Crystal record: CsCoTiO4 (Cm)

The starting structure is that of CsAlTiO4 (Imm2), with Al replaced by Co.

Method
VASP relaxed the atoms and the lattice in PBE+U, with PBE PAW potentials (O, Ti_pv, Co, Cs_sv), a 520 eV cutoff, Gaussian smearing of 0.05 eV, U = 3.32 eV on Co d and 3×3×3 k-points along the computed cell's own vectors. r2SCAN was run once at that geometry, with no U, from the same starting spins. The spins are collinear and spin–orbit coupling is left out, so no moment has an orbital part. An atom's moment is the part within a sphere round it, so the atoms' moments needn't add up to the cell's. In a test, such moments on V to Ni lay typically 0.2 to 0.4 μB from measured ordered moments. In a test, a search of spin orders like the one below ended with antiparallel spins for three in four known antiferromagnets, and with parallel ones for seven in eight ferromagnets.

Computing times, on virtual CPUs of a shared Intel Xeon server
Method | k-points | Work | Runs | Total CPU time
PBE+U (VASP) | 3×3×3 | 1 cell of 28 atoms, relaxed | 48 | 48 h
r2SCAN (VASP) | 3×3×3 | 1 cell of 28 atoms, fixed geometry | 1 | 98 min
A total includes any relaxation, mostly from another method's geometry, and further runs for band edges, spin states, other properties or references, whose cells and meshes can differ.

A machine-learned potential finds that the relaxed structure, once disturbed, distorts and gains about 6 meV per atom or more. The PBE+U formation energy is against the pure elements, each relaxed by the same method but with no U on Co. It includes the fitted corrections of Wang et al. (2021) that the Materials Project uses: −0.687 eV for each O and −1.638 eV for each Co. In a test on known compounds, such values lay typically 0.05 eV per atom from measured enthalpies, and over 0.18 in one case of ten. It doesn't show whether the crystal is stable against other compounds.

Structure
The crystal is monoclinic (Cm). Its 28-atom cell in JSON:
{"lattice_angstrom": [[2.8218, -4.6922, -5.0445], [-2.8218, -4.6922, 5.0445], [-8.7141, -4.6922, -5.1857]], "species": ["O", "O", "O", "O", "O", "O", "O", "O", "O", "O", "O", "O", "O", "O", "O", "O", "Ti", "Ti", "Ti", "Ti", "Co", "Co", "Co", "Co", "Cs", "Cs", "Cs", "Cs"], "fractional": [[0.2355, 0.4506, 0.7802], [0.9553, 0.5164, 0.0], [0.7692, 0.9843, 0.7802], [0.4836, 0.0447, 0.0], [0.5412, 0.2477, 0.7039], [0.0484, 0.7549, 0.7039], [0.3094, 0.8514, 0.8392], [0.6671, 0.6664, 0.6665], [0.7355, 0.4506, 0.2802], [0.4553, 0.5164, 0.5], [0.2692, 0.9843, 0.2802], [0.9836, 0.0447, 0.5], [0.0412, 0.2477, 0.2039], [0.5484, 0.7549, 0.2039], [0.8094, 0.8514, 0.3392], [0.1671, 0.6664, 0.1665], [0.8674, 0.8622, 0.6641], [0.4737, 0.4686, 0.6641], [0.3674, 0.8622, 0.1641], [0.9737, 0.4686, 0.1641], [0.5218, 0.0197, 0.8325], [0.1478, 0.6456, 0.8325], [0.0218, 0.0197, 0.3325], [0.6478, 0.6456, 0.3325], [0.0133, 0.4382, 0.5485], [0.9661, 0.0494, 0.9845], [0.5133, 0.4382, 0.0485], [0.4661, 0.0494, 0.4845]]}

Spin moments in μB, in the same order of atoms:
PBE+U: −0.13 −0.13 0.13 0.13 0.12 −0.12 0.00 0.00 0.13 0.13 −0.13 −0.13 −0.12 0.12 0.00 0.00 −0.03 0.03 0.03 −0.03 2.93 −2.93 −2.93 2.93 0.00 0.00 0.00 0.00
r2SCAN: −0.15 −0.15 0.15 0.15 0.13 −0.13 0.00 0.00 0.15 0.15 −0.15 −0.15 −0.13 0.13 0.00 0.00 −0.02 0.02 0.02 −0.02 2.86 −2.86 −2.86 2.86 0.00 0.00 0.00 0.00

Results
Net spin moment of the 28-atom cell: PBE+U gives 0.00 μB, r2SCAN gives 0.00 μB
Formation energy: PBE+U gives −2.430 eV/atom
Volume: PBE+U gives 19.64 Å³ per atom

In PBE+U the state given has antiparallel spins that cancel, and a gap at the computed k-points. Its spins started with sizes of 4 μB on Co. The cell was doubled to hold this order. The crystal was first relaxed from a start with parallel spins, and two other patterns of signs were then tried at that geometry. The lower lay 190 meV per atom of Co below the first state, so it was relaxed in its turn and is the one given. The first had parallel spins, with a net moment of 16.00 μB for this cell. An order that wasn't tried may lie lower. The relaxation kept the symmetry of the atoms and their starting spins. Any distortions of under 0.02 Å were then averaged out. The crystal started in the space group Imm2 and ended in Cm. That change may belong to this one state at 0 K, and need not be seen in a sample.